Relaxed structures: CaCo2Si2

Films of CaCo2Si2 with (100) faces were cut to different thicknesses. Each has the bulk's composition, and bare surfaces. The in-plane lattice was held at the bulk's, and all atoms relaxed.

CaCo2Si2 (I4/mmm), relaxed in PBEsol:
{"group": "I4/mmm", "cell": {"a": 3.845, "c": 9.812}, "sites": [["Ca", "2a", 0, 0, 0], ["Co", "4d", 0, 0.5, 0.25], ["Si", "4e", 0, 0, 0.3681]]}

The (100) surface of CaCo2Si2 (I4/mmm), 5.8 Å film, relaxed in PBEsol:
15
Lattice="9.8116 0 0 0 3.845 0 0 0 16.8453" pbc="T T F"
Si 1.316 1.923 6.444
Ca 4.906 1.923 6.362
Si 8.495 1.923 6.444
Co 2.378 0 6.685
Co 7.433 0 6.685
Ca 0 0 8.423
Si 3.694 0 8.423
Si 6.118 0 8.423
Co 2.495 1.923 8.423
Co 7.317 1.923 8.423
Co 2.378 0 10.16
Co 7.433 0 10.16
Si 1.316 1.923 10.401
Si 8.495 1.923 10.401
Ca 4.906 1.923 10.483

The (100) surface of CaCo2Si2 (I4/mmm), 5.8 Å film, relaxed in r2SCAN:
15
Lattice="9.8827 0 0 0 3.8657 0 0 0 16.8453" pbc="T T F"
Ca 4.941 1.933 6.348
Si 1.356 1.933 6.438
Si 8.527 1.933 6.438
Co 2.398 0 6.687
Co 7.484 0 6.687
Ca 0 0 8.423
Si 3.717 0 8.423
Si 6.166 0 8.423
Co 2.525 1.933 8.423
Co 7.357 1.933 8.423
Co 2.398 0 10.158
Co 7.484 0 10.158
Si 1.356 1.933 10.407
Si 8.527 1.933 10.407
Ca 4.941 1.933 10.497

The (100) surface of CaCo2Si2 (I4/mmm), 7.7 Å film, relaxed in PBEsol:
20
Lattice="9.8116 0 0 0 3.845 0 0 0 18.7679" pbc="T T F"
Si 1.34 1.923 6.407
Ca 4.906 1.923 6.41
Si 8.472 1.923 6.407
Co 2.407 0 6.69
Co 7.404 0 6.69
Ca 0 0 8.284
Co 2.487 1.923 8.417
Co 7.325 1.923 8.417
Si 3.654 0 8.492
Si 6.157 0 8.492
Si 1.251 1.923 10.276
Si 8.56 1.923 10.276
Co 2.419 0 10.351
Co 7.392 0 10.351
Ca 4.906 1.923 10.484
Co 2.498 1.923 12.078
Co 7.313 1.923 12.078
Ca 0 0 12.358
Si 3.566 0 12.361
Si 6.245 0 12.361

The (100) surface of CaCo2Si2 (I4/mmm), 7.7 Å film, relaxed in r2SCAN:
20
Lattice="9.8827 0 0 0 3.8657 0 0 0 18.7679" pbc="T T F"
Si 1.392 1.933 6.39
Ca 4.941 1.933 6.392
Si 8.491 1.933 6.39
Co 2.436 0 6.68
Co 7.446 0 6.68
Ca 0 0 8.258
Co 2.51 1.933 8.419
Co 7.373 1.933 8.419
Si 3.672 0 8.488
Si 6.211 0 8.488
Co 2.432 0 10.349
Co 7.451 0 10.349
Si 1.27 1.933 10.28
Si 8.613 1.933 10.28
Ca 4.941 1.933 10.51
Co 2.505 1.933 12.088
Co 7.378 1.933 12.088
Ca 0 0 12.376
Si 3.549 0 12.378
Si 6.333 0 12.378

The (100) surface of CaCo2Si2 (I4/mmm), 9.6 Å film, relaxed in PBEsol:
25
Lattice="9.8116 0 0 0 3.845 0 0 0 20.6905" pbc="T T F"
Si 1.297 1.923 6.422
Ca 4.906 1.923 6.393
Si 8.514 1.923 6.422
Co 2.381 0 6.668
Co 7.431 0 6.668
Ca 0 0 8.355
Co 2.468 1.923 8.42
Co 7.343 1.923 8.42
Si 3.643 0 8.451
Si 6.169 0 8.451
Co 2.451 0 10.345
Co 7.361 0 10.345
Si 1.308 1.923 10.345
Ca 4.906 1.923 10.345
Si 8.504 1.923 10.345
Si 3.643 0 12.24
Si 6.169 0 12.24
Ca 0 0 12.336
Co 2.468 1.923 12.271
Co 7.343 1.923 12.271
Co 2.381 0 14.022
Co 7.431 0 14.022
Si 1.297 1.923 14.269
Ca 4.906 1.923 14.298
Si 8.514 1.923 14.269

The (100) surface of CaCo2Si2 (I4/mmm), 9.6 Å film, relaxed in r2SCAN:
25
Lattice="9.8827 0 0 0 3.8657 0 0 0 20.6905" pbc="T T F"
Si 1.318 1.933 6.407
Ca 4.941 1.933 6.372
Si 8.565 1.933 6.407
Co 2.393 0 6.652
Co 7.489 0 6.652
Ca 0 0 8.349
Si 3.657 0 8.434
Si 6.226 0 8.434
Co 2.489 1.933 8.41
Co 7.394 1.933 8.41
Co 2.478 0 10.345
Co 7.405 0 10.345
Si 1.346 1.933 10.345
Ca 4.941 1.933 10.345
Si 8.537 1.933 10.345
Ca 0 0 12.341
Si 3.657 0 12.256
Si 6.226 0 12.256
Co 2.489 1.933 12.281
Co 7.394 1.933 12.281
Co 2.393 0 14.038
Co 7.489 0 14.038
Si 1.318 1.933 14.283
Ca 4.941 1.933 14.319
Si 8.565 1.933 14.283

The (100) surface of CaCo2Si2 (I4/mmm), 11.5 Å film, relaxed in PBEsol:
30
Lattice="9.8116 0 0 0 3.845 0 0 0 22.6131" pbc="T T F"
Si 1.299 1.923 6.418
Ca 4.906 1.923 6.396
Si 8.512 1.923 6.418
Co 2.384 0 6.671
Co 7.428 0 6.671
Ca 0 0 8.347
Co 2.475 1.923 8.413
Co 7.336 1.923 8.413
Si 3.649 0 8.454
Si 6.163 0 8.454
Si 1.31 1.923 10.323
Si 8.502 1.923 10.323
Co 2.458 0 10.351
Co 7.354 0 10.351
Ca 4.906 1.923 10.381
Ca 0 0 12.232
Si 3.596 0 12.29
Si 6.215 0 12.29
Co 2.448 1.923 12.263
Co 7.363 1.923 12.263
Co 2.43 0 14.2
Co 7.381 0 14.2
Si 1.257 1.923 14.159
Si 8.554 1.923 14.159
Ca 4.906 1.923 14.266
Co 2.522 1.923 15.942
Co 7.29 1.923 15.942
Ca 0 0 16.217
Si 3.607 0 16.195
Si 6.205 0 16.195

The (100) surface of CaCo2Si2 (I4/mmm), 11.5 Å film, relaxed in r2SCAN:
30
Lattice="9.8827 0 0 0 3.8657 0 0 0 22.6131" pbc="T T F"
Si 1.322 1.933 6.398
Ca 4.941 1.933 6.367
Si 8.56 1.933 6.398
Co 2.399 0 6.649
Co 7.484 0 6.649
Ca 0 0 8.333
Si 3.665 0 8.433
Si 6.218 0 8.433
Co 2.496 1.933 8.399
Co 7.387 1.933 8.399
Co 2.479 0 10.342
Co 7.403 0 10.342
Si 1.344 1.933 10.318
Si 8.539 1.933 10.318
Ca 4.941 1.933 10.379
Ca 0 0 12.234
Si 3.598 0 12.295
Si 6.285 0 12.295
Co 2.462 1.933 12.271
Co 7.421 1.933 12.271
Co 2.445 0 14.214
Co 7.438 0 14.214
Si 1.277 1.933 14.181
Si 8.606 1.933 14.181
Ca 4.941 1.933 14.28
Co 2.542 1.933 15.964
Co 7.34 1.933 15.964
Ca 0 0 16.246
Si 3.619 0 16.215
Si 6.264 0 16.215
